Relaxed structures: SnTe

Biaxial strain was applied to SnTe in the (001) plane. Positive strain is tensile. The atoms and the rest of the lattice relaxed, so that the only stress is the imposed one.

SnTe (Fm-3m), -2% biaxial strain in the (001) plane, relaxed in PBEsol (VASP):
{"group": "I4/mmm", "cell": {"a": 4.359, "c": 6.294}, "sites": [["Sn", "2a", 0, 0, 0], ["Te", "2b", 0, 0, 0.5]]}

SnTe (Fm-3m), -1% biaxial strain in the (001) plane, relaxed in PBEsol (VASP):
{"group": "I4/mmm", "cell": {"a": 4.403, "c": 6.292}, "sites": [["Sn", "2a", 0, 0, 0], ["Te", "2b", 0, 0, 0.5]]}

SnTe (Fm-3m), +1% biaxial strain in the (001) plane, relaxed in PBEsol (VASP):
{"group": "I4/mmm", "cell": {"a": 4.492, "c": 6.288}, "sites": [["Sn", "2a", 0, 0, 0], ["Te", "2b", 0, 0, 0.5]]}

SnTe (Fm-3m), +2% biaxial strain in the (001) plane, relaxed in PBEsol (VASP):
{"group": "I4/mmm", "cell": {"a": 4.536, "c": 6.286}, "sites": [["Sn", "2a", 0, 0, 0], ["Te", "2b", 0, 0, 0.5]]}

SnTe (Fm-3m), +2% biaxial strain in the (001) plane, other dimensions held, relaxed in PBEsol (VASP):
{"group": "I4/mmm", "cell": {"a": 4.536, "c": 6.29}, "sites": [["Sn", "2a", 0, 0, 0], ["Te", "2b", 0, 0, 0.5]]}
